Relaxed structures: MoSSe

Sheets with different numbers of (0001) layers were taken from layered MoSSe, stacked as in the bulk. Indices refer to the conventional cell of the ordered crystal (P-3m1). Each sheet stands free in vacuum, and its atoms and in-plane lattice relaxed.

A sheet of MoSSe (P-3m1), 2 layers, relaxed in PBE+D3(BJ) (GPAW):
6
Lattice="3.2125 0 0 -1.6063 2.7821 0 0 0 22.5119" pbc="T T F"
S 1.606 0.927 6.487
Mo 0 1.855 8.022
Se 1.606 0.927 9.731
Se 0 1.855 12.781
Mo 1.606 0.927 14.49
S 0 1.855 16.025

A sheet of MoSSe (P-3m1), 3 layers, relaxed in PBE+D3(BJ) (GPAW):
9
Lattice="3.2117 0 0 -1.6059 2.7815 0 0 0 28.6513" pbc="T T F"
S 1.606 0.927 6.473
Mo 0 1.854 8.008
Se 1.606 0.927 9.719
Se 0 1.854 12.77
Mo 1.606 0.927 14.479
S 0 1.854 16.012
S 1.606 0.927 18.932
Mo 0 1.854 20.466
Se 1.606 0.927 22.177

A sheet of MoSSe (P-3m1), 4 layers, relaxed in PBE+D3(BJ) (GPAW):
12
Lattice="3.2111 0 0 -1.6055 2.7809 0 0 0 34.9214" pbc="T T F"
S 1.606 0.927 6.453
Mo 0 1.854 7.989
Se 1.606 0.927 9.7
Se 0 1.854 12.755
Mo 1.606 0.927 14.465
S 0 1.854 15.999
S 1.606 0.927 18.923
Mo 0 1.854 20.457
Se 1.606 0.927 22.166
Se 0 1.854 25.222
Mo 1.606 0.927 26.932
S 0 1.854 28.468
